Crystal record: YAu4Sn (P4/mmm)

The starting structure is a calculated one from the Alexandria database (agm003756482).

r2SCAN: meta-GGA DFT (our DFT code), gave the structure
PBEsol: plane-wave DFT (our DFT code), relaxed for itself
PET-OMat-S: machine-learned potential, relaxed for itself

Computing times, on virtual CPUs of a shared Intel Xeon server
Method | k-points | One run
r2SCAN (our DFT code) | 11×11×5 | 94 s on 1 CPU
r2SCAN (VASP) | 11×11×5 | not given
PBEsol (our DFT code) | 11×11×5 | 62 s on 1 CPU
r2SCAN+SOC (our DFT code) | 11×11×5 | 92 s on 2 CPUs
HSE06 (our DFT code) | 10×10×5 | 68 s on 8 CPUs
HSEsol (our DFT code) | 10×10×5 | 67 s on 8 CPUs
PET-OMat-S | n/a | under 1 s on 1 CPU
One run is the wall time to compute the 6-atom cell from scratch, at fixed geometry with those k-points, plus any analysis of its bands, orbitals and charges, which differs between methods.

The density of states is a broadened average over interpolated bands, and can be 20% or more from the value at the Fermi level itself.

The crystal is tetragonal (P4/mmm). Its primitive cell in POSCAR format:
YAu4Sn
1.0
3.7069 0 0
0 3.7069 0
0 0 8.9643
Y Sn Au
1 1 4
Direct
0 0 0
0.5 0.5 0.5
0 0 0.3339
0 0 0.6661
0.5 0.5 0.1689
0.5 0.5 0.8311

At 0 K, PBEsol finds no imaginary vibration at the zone centre.

Property | r2SCAN | PBEsol | PET-OMat-S
Formation energy (eV/atom) | −0.466 | −0.478 | −0.506
Volume per atom (Å³) | 20.53 | 19.88 | 21.04
Bulk modulus (GPa) | n/a | 112 | 88
Density of states at E_F (states/eV per atom) | 0.34 | 0.37 | n/a
Highest phonon at Γ (cm⁻¹) | n/a | 178 | 166

It has no band gap in r2SCAN. It has none in HSE06 or HSEsol either.